Relaxed structures: Pd2AuZn

Superlattices of Pd2AuZn and Pt2AuZn were built with (001) interfaces. Each has n planes of Pd and then n of Pt, and n was varied. Each stands free: its atoms and lattice relaxed, so the two kinds of layer share one in-plane lattice. The two pure crystals are given unstrained, in the same structure.

Pd2AuZn (P4/mmm), relaxed in PBEsol:
{"group": "P4/mmm", "cell": {"a": 4.067, "c": 3.603}, "sites": [["Au", "1a", 0, 0, 0], ["Pd", "2e", 0, 0.5, 0.5], ["Zn", "1c", 0.5, 0.5, 0]]}

Pd2AuZn (P4/mmm), relaxed in HSE06:
{"group": "P4/mmm", "cell": {"a": 4.182, "c": 3.522}, "sites": [["Au", "1a", 0, 0, 0], ["Pd", "2e", 0, 0.5, 0.5], ["Zn", "1c", 0.5, 0.5, 0]]}

PdPtAuZn (P4/mmm), 1 + 1 superlattice, relaxed in PBEsol:
{"group": "P4/mmm", "cell": {"a": 3.966, "c": 7.609}, "sites": [["Au", "2g", 0, 0, 0.253], ["Pd", "2e", 0, 0.5, 0.5], ["Pt", "2f", 0, 0.5, 0], ["Zn", "2h", 0.5, 0.5, 0.2509]]}

PdPtAuZn (P4/mmm), 1 + 1 superlattice, relaxed in HSE06:
{"group": "P4/mmm", "cell": {"a": 4.034, "c": 7.564}, "sites": [["Au", "2g", 0, 0, 0.2529], ["Pd", "2e", 0, 0.5, 0.5], ["Pt", "2f", 0, 0.5, 0], ["Zn", "2h", 0.5, 0.5, 0.2503]]}

PdPtAuZn (P4/mmm), 2 + 2 superlattice, relaxed in r2SCAN:
{"group": "P4/mmm", "cell": {"a": 3.999, "c": 15.279}, "sites": [["Au", "1a", 0, 0, 0], ["Au", "1b", 0, 0, 0.5], ["Au", "2g", 0, 0, 0.2527], ["Pd", "4i", 0, 0.5, 0.3764], ["Pt", "4i", 0, 0.5, 0.1262], ["Zn", "1c", 0.5, 0.5, 0], ["Zn", "1d", 0.5, 0.5, 0.5], ["Zn", "2h", 0.5, 0.5, 0.2514]]}

PdPtAuZn (P4/mmm), 2 + 2 superlattice, relaxed in PBEsol:
{"group": "P4/mmm", "cell": {"a": 3.967, "c": 15.202}, "sites": [["Au", "1a", 0, 0, 0], ["Au", "1b", 0, 0, 0.5], ["Au", "2g", 0, 0, 0.2527], ["Pd", "4i", 0, 0.5, 0.3764], ["Pt", "4i", 0, 0.5, 0.1263], ["Zn", "1c", 0.5, 0.5, 0], ["Zn", "1d", 0.5, 0.5, 0.5], ["Zn", "2h", 0.5, 0.5, 0.2521]]}

PdPtAuZn (P4/mmm), 2 + 2 superlattice, relaxed in HSE06:
{"group": "P4/mmm", "cell": {"a": 4.019, "c": 15.223}, "sites": [["Au", "1a", 0, 0, 0], ["Au", "1b", 0, 0, 0.5], ["Au", "2g", 0, 0, 0.2526], ["Pd", "4i", 0, 0.5, 0.3765], ["Pt", "4i", 0, 0.5, 0.1264], ["Zn", "1c", 0.5, 0.5, 0], ["Zn", "1d", 0.5, 0.5, 0.5], ["Zn", "2h", 0.5, 0.5, 0.2516]]}

Pt2AuZn (P4/mmm), relaxed in PBEsol:
{"group": "P4/mmm", "cell": {"a": 3.957, "c": 3.847}, "sites": [["Au", "1a", 0, 0, 0], ["Pt", "2e", 0, 0.5, 0.5], ["Zn", "1c", 0.5, 0.5, 0]]}

Pt2AuZn (P4/mmm), relaxed in HSE06:
{"group": "P4/mmm", "cell": {"a": 3.975, "c": 3.9}, "sites": [["Au", "1a", 0, 0, 0], ["Pt", "2e", 0, 0.5, 0.5], ["Zn", "1c", 0.5, 0.5, 0]]}
